Relaxed structures: Ti2Ta2Si3Ge

Superlattices of Ti2Ta2Si3Ge and Zr2Ta2Si3Ge were built with (100) interfaces. Each has n planes of Ti and then n of Zr, and n was varied. Indices refer to the conventional cell of the ordered crystal (Pm). Each stands free: its atoms and lattice relaxed, so the two kinds of layer share one in-plane lattice. The two pure crystals are given unstrained, in the same structure.

Ti2Ta2Si3Ge (Pm), relaxed in PBE:
{"group": "Pm", "cell": {"a": 4.741, "b": 3.463, "c": 7.753, "beta": 90.08}, "sites": [["Ge", "1a", 0.4347, 0, 0.7561], ["Si", "1a", 0.3611, 0, 0.2431], ["Si", "1b", 0.8712, 0.5, 0.7545], ["Si", "1b", 0.9409, 0.5, 0.2465], ["Ta", "1a", 0.9994, 0, 0.5141], ["Ta", "1b", 0.5032, 0.5, 0.479], ["Ti", "1a", 0.9865, 0, 0.9864], ["Ti", "1b", 0.4969, 0.5, 0.0203]]}
